Monoclinic C10H6Ga2F4N4 from first principles

This crystal was built from C10H6B2F4N4 (C2/m) by replacing B by Ga.

Structure relaxed by HSE06+D3 in the program VASP. Also run on that structure: r2SCAN+rVV10 (VASP) and the hybrid HISS (our DFT code). Relaxed separately: r2SCAN+D3(BJ) (our DFT code).

Computing times, on virtual CPUs of a shared AMD EPYC server
Method | k-points | One run
HSE06+D3 (VASP) | 3×3×3 | not given
r2SCAN+D3(BJ) (our DFT code) | 3×3×4 | 44 s on 1 CPU
r2SCAN+rVV10 (VASP) | 3×3×4 | not given
HISS (our DFT code) | 3×3×3 | 86 s on 2 CPUs
HSE06+BSE (VASP) | 3×3×5 | not given
One run is the wall time to compute the 26-atom cell from scratch, at fixed geometry with those k-points, plus any analysis of its bands, orbitals and charges, which differs between methods. Semilocal runs correct the energies, forces and stresses of HSE06+D3 (VASP) and HISS (our DFT code) for a coarse k-mesh, and a single run's time leaves them out. The time of a method with +BSE in its name includes its semilocal bands and screening, but not the run whose gap it borrows.

An atom moved by 1.0 Å as the cell relaxed, so its bonds may not be those that it was built with. The formation energy's elemental references include diamond-cubic C. HSE06+D3 (VASP): In tests on layered crystals, this functional mostly had a layer's own lattice within 1%, but put the layers 2 to 3% too far apart. HISS is a doubly range-separated hybrid on PBE, with exact exchange only at middle range. The HSE06+D3 k-mesh is coarse, which can put its gap about 0.05 eV off.

Monoclinic, C2/m (No. 12), with a = 11.109 Å, b = 9.603 Å, c = 6.026 Å, β = 97.8°
H 8j (0.1576, 0.224, 0.124), 4i (0.3653, 0, 0.572)
Ga 4h (0, 0.189, 1/2)
C 4i (0.6830, 0, 0.287), 4i (0.7404, 0, 0.131), 4i (0.1895, 0, 0.047), 8j (0.1461, 0.115, 0.154)
N 8j (0.0823, 0.071, 0.312)
F 8j (0.3993, 0.204, 0.325)

Ga has 2 F at 1.76 and 2 N at 1.92 Å.

Method | Band gap (eV) | Formation energy (eV/atom) | Volume per atom (Å³) | Harmonic-mean electron mass (m_e)
HSE06+D3 | 4.92 | n/a | 12.25 | 2.902
r2SCAN+D3(BJ) | 4.15 | −0.400 | 11.73 | 3.125
r2SCAN+rVV10 | 4.04 | n/a | n/a | n/a
HISS | 5.32 | n/a | n/a | 2.710

In HSE06+D3 the gap is nearly direct; the valence edge is mainly C p and N p. Excitons were added by the Bethe-Salpeter equation (HSE06+BSE, in VASP), on PBEsol bands moved rigidly to the gap of HSE06+D3. In tests, such excitons' binding energies lay up to 35% above those of published calculations. The ions are held still. In a polar crystal their screening weakens the real binding, at times severalfold if it is well under 1 eV. The equation's k-mesh and limited bands can put its refractive index 5% off, or 10% near the absorption edge. HSE06's gap is often 1 to 3 eV too narrow in a wide-gap crystal, and about 1 eV in a thin film, which puts the excitons too low by as much, and an index up to 15% too high. In HSE06+BSE, the lowest direct exciton's binding energy is 1.46 eV, the lowest bright exciton's energy is 3.60 eV and the mean refractive index at 589 nm is 1.80. The binding energy counts from the smallest direct gap, and that exciton is dark or weak.

At 0 K, rVV10 in our DFT code finds no imaginary vibration at the zone centre.